Li2CuAuO2 (Fmmm)

Li2CuAuO2 was derived from Li2AgAuO2 (Fmmm; itself made from CsAgO by substitution) by replacing Ag by Cu.

How was it computed?
PBEsol: plane-wave DFT (VASP), gave the structure
SevenNet-0: machine-learned potential, relaxed for itself

Computing times, on virtual CPUs of a shared server
Method | k-points | One run
PBEsol (VASP) | 7×7×7 | 3.4 min on 4 CPUs
SevenNet-0 | n/a | under 1 s on 1 CPU
One run is the wall time to compute the 12-atom cell from scratch, at fixed geometry with those k-points, plus any analysis of its bands, orbitals and charges, which differs between methods.

In PBEsol, the conduction edge lies off the points of symmetry and was only roughly located, which at times puts the electron mass 10% or more off.

Where are the atoms?
The crystal is orthorhombic (Fmmm). Its primitive cell in POSCAR format:
Li2CuAuO2
1.0
-3.8637 0 0
1.9319 0 -6.2977
1.9319 -5.966 0
Li O Cu Au
4 4 2 2
Direct
0.5 0.6484 0.3517
0.1483 0.6484 0.6483
0.5 0.3516 0.6483
0.8517 0.3516 0.3517
0.0085 0.3251 0.6919
0.3166 0.3251 0.3081
0.6834 0.6749 0.6919
0.9915 0.6749 0.3081
0.1698 0.3396 0
0.8302 0.6604 0
0.1529 0 0.3058
0.8471 0 0.6942

Li has 4 O at 1.96 to 2.05 Å.

What does the calculation predict?
Property | Method and value
Band gap (eV) | PBEsol gives 1.17
Formation energy (eV/atom) | PBEsol gives −1.129, SevenNet-0 gives −1.119
Volume per atom (Å³) | PBEsol gives 12.10, SevenNet-0 gives 12.53
Bulk modulus (GPa) | SevenNet-0 gives 67
Harmonic-mean electron mass (m_e) | PBEsol gives 0.439

In PBEsol the gap is indirect; the conduction edge is mainly O p and Au p.

What is known of its stability?
At 0 K, SevenNet-0 finds no imaginary vibration in a supercell of 24 atoms.